Relaxed structures: ThFe2CSi

One point defect at a time was put into ThFe2CSi: Si vacancy; Th-on-Fe antisite; Th vacancy. The perfect cell has 30 atoms. Its lattice was held, and the atoms relaxed.

A neutral Si vacancy in ThFe2CSi (Cmcm), 30-atom cell, spin-polarized, relaxed in PBEsol (doubtful):
{"group": "C2", "cell": {"a": 11.602, "b": 10.57, "c": 7.73, "beta": 120.02}, "sites": [["C", "4c", 0.0813, 0.2419, 0.2445], ["C", "4c", 0.0818, 0.7525, 0.7519], ["C", "4c", 0.2484, 0.7542, 0.2509], ["Fe", "4c", 0.0619, 0.4093, 0.189], ["Fe", "4c", 0.0646, 0.5879, 0.6909], ["Fe", "4c", 0.1046, 0.0754, 0.3087], ["Fe", "4c", 0.1047, 0.9172, 0.8131], ["Fe", "4c", 0.2292, 0.0889, 0.6876], ["Fe", "4c", 0.2306, 0.9192, 0.1895], ["Si", "2b", 0, 0.0265, 0.5], ["Si", "4c", 0.1619, 0.5263, 0.4907], ["Si", "4c", 0.1641, 0.4755, 0.0021], ["Th", "2a", 0, 0.703, 0], ["Th", "2b", 0, 0.3082, 0.5], ["Th", "4c", 0.1655, 0.1879, 0.9977], ["Th", "4c", 0.17, 0.8081, 0.5079]]}

A neutral Th-on-Fe antisite in ThFe2CSi (Cmcm), 30-atom cell, relaxed in PBEsol:
30
Lattice="3.8672 0 -6.693 -5.8008 -5.2849 0 -5.8008 5.2849 0" pbc="T T T"
C -1.946 -0.006 -6.688
C 1.909 0.024 -6.662
Th 0.049 -3.258 -6.409
Fe -3.807 -3.541 -6.301
Fe -2.002 1.706 -6.291
Th -7.71 -0.612 -5.068
Si -0.026 2.361 -5.054
Th -3.888 -0.604 -5.011
Th -0.002 -0.563 -4.969
Si -2.138 -2.907 -4.766
Si -3.632 2.381 -4.741
Fe -4.014 -3.681 -3.786
Fe -5.787 1.835 -3.767
Fe -1.82 1.715 -3.668
C -5.829 0.083 -3.404
C -1.911 0.007 -3.303
C -3.871 5.188 -3.318
Fe -5.906 -1.648 -3.025
Fe -1.878 -1.698 -2.877
Fe -3.856 3.503 -2.844
Si -3.945 -2.17 -2.204
Th -7.726 0.561 -1.761
Si -7.697 -2.406 -1.664
Th 0 0.557 -1.67
Th -3.864 0.611 -1.648
Si -5.812 2.885 -1.636
Fe -5.843 -1.722 -0.402
Fe -3.855 3.344 -0.422
Fe -1.853 -1.709 -0.316
C -9.623 -0.237 -0.066

A neutral Th vacancy in ThFe2CSi (Cmcm), 30-atom cell, spin-polarized, relaxed in PBEsol:
{"group": "C2", "cell": {"a": 11.602, "b": 10.57, "c": 7.73, "beta": 120.02}, "sites": [["C", "4c", 0.0858, 0.2524, 0.2524], ["C", "4c", 0.0901, 0.7508, 0.7499], ["C", "4c", 0.2492, 0.247, 0.7577], ["Fe", "4c", 0.0604, 0.5883, 0.6839], ["Fe", "4c", 0.067, 0.417, 0.1946], ["Fe", "4c", 0.1018, 0.0865, 0.3081], ["Fe", "4c", 0.1128, 0.9134, 0.8145], ["Fe", "4c", 0.2294, 0.0857, 0.6873], ["Fe", "4c", 0.2324, 0.9112, 0.1797], ["Si", "2a", 0, 0.9606, 0], ["Si", "2b", 0, 0.024, 0.5], ["Si", "4c", 0.1558, 0.4858, 0.9965], ["Si", "4c", 0.1713, 0.5238, 0.5095], ["Th", "2b", 0, 0.3075, 0.5], ["Th", "4c", 0.1559, 0.804, 0.4669], ["Th", "4c", 0.1673, 0.1928, 0.0048]]}
